Relaxed structures: FePt3

In FePt3, one Fe atom in 8 was replaced by Ta, Re or Ir. All runs used one cell of 32 atoms, in which the atoms and the lattice relaxed.

Ta substituting for Fe in FePt3 (P4/mmm), 1 in 8, spin-polarized, relaxed in PBEsol:
{"group": "I4/mmm", "cell": {"a": 7.755, "c": 15.397}, "sites": [["Fe", "2b", 0, 0, 0.5], ["Fe", "4c", 0, 0.5, 0], ["Fe", "4d", 0, 0.5, 0.25], ["Fe", "4e", 0, 0, 0.2512], ["Pt", "8f", 0.25, 0.25, 0.25], ["Pt", "8h", 0.2495, 0.2495, 0.5], ["Pt", "16n", 0, 0.25, 0.3746], ["Pt", "16n", 0, 0.2502, 0.1256], ["Ta", "2a", 0, 0, 0]]}

Re substituting for Fe in FePt3 (P4/mmm), 1 in 8, spin-polarized, relaxed in PBEsol:
{"group": "I4/mmm", "cell": {"a": 7.741, "c": 15.371}, "sites": [["Fe", "2b", 0, 0, 0.5], ["Fe", "4c", 0, 0.5, 0], ["Fe", "4d", 0, 0.5, 0.25], ["Fe", "4e", 0, 0, 0.252], ["Pt", "8f", 0.25, 0.25, 0.25], ["Pt", "8h", 0.249, 0.249, 0], ["Pt", "16n", 0, 0.2487, 0.1249], ["Pt", "16n", 0, 0.25, 0.3748], ["Re", "2a", 0, 0, 0]]}

Ir substituting for Fe in FePt3 (P4/mmm), 1 in 8, spin-polarized, relaxed in PBEsol:
{"group": "I4/mmm", "cell": {"a": 7.742, "c": 15.351}, "sites": [["Fe", "2b", 0, 0, 0.5], ["Fe", "4c", 0, 0.5, 0], ["Fe", "4d", 0, 0.5, 0.25], ["Fe", "4e", 0, 0, 0.2501], ["Ir", "2a", 0, 0, 0], ["Pt", "8f", 0.25, 0.25, 0.25], ["Pt", "8h", 0.2486, 0.2486, 0.5], ["Pt", "16n", 0, 0.2493, 0.3745], ["Pt", "16n", 0, 0.2516, 0.1258]]}
